Relaxed structures: LaNbO4

In LaNbO4, one Nb atom in 4 was replaced by Ti or Sn. All runs used one cell of 24 atoms, in which the atoms and the lattice relaxed.

Ti substituting for Nb in LaNbO4 (I41/a), 1 in 4, spin-polarized, relaxed in PBE:
24
Lattice="-2.7048 -2.7251 -5.8728 -2.7048 -2.7251 5.8728 -5.3788 5.4194 0" pbc="T T T"
O -4.067 -0.862 -4.883
O -6.721 0.831 -4.883
Nb -5.402 -2.715 -2.913
Nb -5.387 2.684 -2.913
O -4.555 -1.349 -1.96
O -6.234 1.318 -1.96
O -7.234 -1.407 -1.014
O -1.833 -1.413 -0.994
O -8.955 1.382 -0.994
O -3.555 1.376 -1.014
Ti -2.705 -2.725 -0.012
La -5.394 -0.015 0.016
O -4.009 -1.878 0.988
O -6.779 1.847 0.988
O -6.769 -0.884 1.938
O -4.02 0.853 1.938
O -1.354 -0.822 1.966
O -9.435 0.791 1.966
La -5.37 -2.749 2.931
La -5.418 2.718 2.931
O -3.564 -1.333 3.953
O -7.224 1.302 3.953
La -2.705 -2.725 5.868
Nb -5.394 -0.015 5.852

Sn substituting for Nb in LaNbO4 (I41/a), 1 in 4, spin-polarized, relaxed in PBE:
24
Lattice="-2.7308 -2.7307 -5.8579 -2.7308 -2.7307 5.8579 -5.4534 5.4532 0" pbc="T T T"
O -4.124 -0.87 -4.861
O -6.791 0.861 -4.861
O -4.589 -1.414 -1.936
O -6.326 1.406 -1.936
O -1.778 -1.343 -1.069
O -9.137 1.334 -1.069
O -7.319 -1.4 -0.991
O -3.596 1.392 -0.991
Sn -2.731 -2.731 -0.003
La -5.457 -0.004 0.023
Nb -2.727 2.727 0.001
O -4.125 -1.784 1.059
O -6.79 1.776 1.059
O -6.879 -0.893 1.945
O -1.406 -0.881 1.913
O -9.509 0.873 1.913
O -4.036 0.885 1.945
La -5.458 -2.734 2.927
Nb -8.187 0.014 2.933
Nb -2.728 -0.022 2.933
La -5.457 2.726 2.927
O -3.629 -1.325 3.937
O -7.286 1.317 3.937
La -2.731 -2.731 5.835
